Crystal record: MoSnPtTe6 (Cm)

MoSnPtTe6 was modelled from TiSnPtS6 (Cm; itself made from SnS2 by substitution) by replacing S by Te, then replacing Ti by Mo.

The geometry is from r2SCAN (VASP, 500 eV cutoff) under symmetry constraints. Values from PBEsol (VASP) and the machine-learned potential MACE-MPA-0 follow a separate relaxation.

Computing times, on virtual CPUs of a shared AMD EPYC server
Method | k-points | One run
r2SCAN (VASP) | 8×8×4 | 3 min on 12 CPUs
PBEsol (VASP) | 8×8×4 | 2.2 min on 6 CPUs
HSE06 (VASP) | 4×4×2 | 11 min on 16 CPUs
MACE-MPA-0 | n/a | under 1 s on 1 CPU
One run is the wall time to compute the 9-atom cell from scratch, at fixed geometry with those k-points, plus any analysis of its bands, orbitals and charges, which differs between methods.

The cell's proportions changed by 24% as it relaxed. A machine-learned potential finds that this structure, once disturbed, distorts and gains at least 13 meV per atom. The density of states is a broadened average over interpolated bands, and can be 20% or more from the value at the Fermi level itself.

The crystal is monoclinic (Cm). Its primitive cell in JSON:
{"lattice_angstrom": [[0.0, 0.0, -3.9336], [1.3847, -6.8356, 1.9668], [-9.5347, -0.6254, 0.0]], "species": ["Te", "Te", "Te", "Te", "Te", "Te", "Mo", "Sn", "Pt"], "fractional": [[0.204, 0.4079, 0.1559], [0.7952, 0.5903, 0.8578], [0.8508, 0.7015, 0.469], [0.4788, 0.9576, 0.2256], [0.5202, 0.0404, 0.756], [0.1465, 0.293, 0.5229], [0.3359, 0.6719, 0.6716], [0.0004, 0.0008, 0.0069], [0.6683, 0.3366, 0.3343]]}

Method | Formation energy (eV/atom) | Volume per atom (Å³) | Bulk modulus (GPa) | Density of states at E_F (states/eV per atom)
r2SCAN | −0.181 | 28.86 | n/a | 0.61
PBEsol | −0.162 | 26.67 | n/a | 0.62
MACE-MPA-0 | −0.207 | 28.90 | 32 | n/a

It has no band gap in r2SCAN, and the states at the Fermi level are mainly Mo d and Te p.

At 0 K, MACE-MPA-0 finds it unstable, with imaginary vibration in a supercell of 72 atoms (down to 99i cm⁻¹).